Orthorhombic Sc2TaNbO8 from first principles

This crystal was built from ScTaO4 (Cmmm; itself made from NbO2 by substitution) by making a 1 + 1 superlattice of Ta and Nb (100) planes ({110} on the underlying tetragonal axes).

Method
VASP relaxed the cell in PBE, with PBE PAW potentials (O, Sc_sv, Nb_sv, Ta_pv), a 520 eV cutoff, Gaussian smearing of 0.02 eV. That geometry also served for the hybrid HSE06 (VASP). A copy was also relaxed with the machine-learned potential SevenNet-0.

Computing times, on virtual CPUs of a shared server
Method | k-points | One run
PBE (VASP) | 8×4×4 | 3.9 min on 2 CPUs
r2SCAN (VASP) | 8×4×4 | 6.3 min on 6 CPUs
HSE06 (VASP) | 5×2×2 | 8.2 min on 12 CPUs
SevenNet-0 | n/a | under 1 s on 1 CPU
One run is the wall time to compute the 12-atom cell from scratch, at fixed geometry with those k-points, plus any analysis of its bands, orbitals and charges, which differs between methods.

Properties
Property | Method and value
Band gap (eV) | PBE gives 2.18, HSE06 gives 3.56
Formation energy (eV/atom) | PBE gives −3.107, SevenNet-0 gives −3.101
Volume per atom (Å³) | PBE gives 12.16, SevenNet-0 gives 12.29
Bulk modulus (GPa) | SevenNet-0 gives 178
Harmonic-mean electron mass (m_e) | PBE gives 0.941
Harmonic-mean hole mass (m_e) | PBE gives 2.21

In PBE the gap is direct in this ordered cell; the valence edge is mainly O p; the conduction edge is mainly Nb d.

Stability
At 0 K, SevenNet-0 finds it unstable, with imaginary vibration at the zone centre (down to 69i cm⁻¹).

Structure
The crystal is orthorhombic (Pmmm). Its primitive cell in POSCAR format:
Sc2TaNbO8
1.0
0 3.1364 0
0 0 6.7142
6.9311 0 0
O Sc Nb Ta
8 2 1 1
Direct
0 0 0.3143
0 0.5 0.8136
0.5 0.2063 0
0.5 0.7069 0.5
0 0 0.6857
0 0.5 0.1864
0.5 0.2931 0.5
0.5 0.7937 0
0 0 0
0 0.5 0.5
0.5 0 0.5
0.5 0.5 0

Sc has 6 O at 2.09 to 2.18 Å; Ta has 6 O at 1.97 to 2.03 Å; Nb has 6 O at 1.97 to 2.03 Å.